Relaxed structures: VMn2Al

In VMn2Al, one Al atom in 8 was replaced by Ga, Ge or In. All runs used one cell of 32 atoms, in which the atoms and the lattice relaxed.

VMn2Al (Fm-3m), spin-polarized, relaxed in SCAN (VASP) (doubtful):
{"group": "Fm-3m", "cell": {"a": 6.024}, "sites": [["Al", "4a", 0, 0, 0], ["Mn", "8c", 0.25, 0.25, 0.25], ["V", "4b", 0, 0, 0.5]]}

Ga substituting for Al in VMn2Al (Fm-3m), 1 in 8, spin-polarized, relaxed in PBE (Quantum ESPRESSO) (doubtful):
{"group": "Fm-3m", "cell": {"a": 11.623}, "sites": [["Al", "4b", 0, 0, 0.5], ["Al", "24d", 0, 0.25, 0.25], ["Ga", "4a", 0, 0, 0], ["Mn", "32f", 0.125, 0.125, 0.375], ["Mn", "32f", 0.1254, 0.1254, 0.1254], ["V", "8c", 0.25, 0.25, 0.25], ["V", "24e", 0, 0, 0.2501]]}

Ge substituting for Al in VMn2Al (Fm-3m), 1 in 8, spin-polarized, relaxed in PBE (Quantum ESPRESSO) (doubtful):
{"group": "Fm-3m", "cell": {"a": 11.607}, "sites": [["Al", "4b", 0, 0, 0.5], ["Al", "24d", 0, 0.25, 0.25], ["Ge", "4a", 0, 0, 0], ["Mn", "32f", 0.1249, 0.1249, 0.1249], ["Mn", "32f", 0.1249, 0.1249, 0.3751], ["V", "8c", 0.25, 0.25, 0.25], ["V", "24e", 0, 0, 0.2503]]}

In substituting for Al in VMn2Al (Fm-3m), 1 in 8, spin-polarized, relaxed in PBE (Quantum ESPRESSO) (doubtful):
{"group": "Fm-3m", "cell": {"a": 11.69}, "sites": [["Al", "4b", 0, 0, 0.5], ["Al", "24d", 0, 0.25, 0.25], ["In", "4a", 0, 0, 0], ["Mn", "32f", 0.1251, 0.1251, 0.3749], ["Mn", "32f", 0.1286, 0.1286, 0.1286], ["V", "8c", 0.25, 0.25, 0.25], ["V", "24e", 0, 0, 0.2521]]}

In substituting for Al in VMn2Al (Fm-3m), 1 in 8, spin-polarized, relaxed in SCAN (VASP) (doubtful):
{"group": "Fm-3m", "cell": {"a": 12.134}, "sites": [["Al", "4b", 0, 0, 0.5], ["Al", "24d", 0, 0.25, 0.25], ["In", "4a", 0, 0, 0], ["Mn", "32f", 0.1245, 0.1245, 0.3755], ["Mn", "32f", 0.1292, 0.1292, 0.1292], ["V", "8c", 0.25, 0.25, 0.25], ["V", "24e", 0, 0, 0.2506]]}
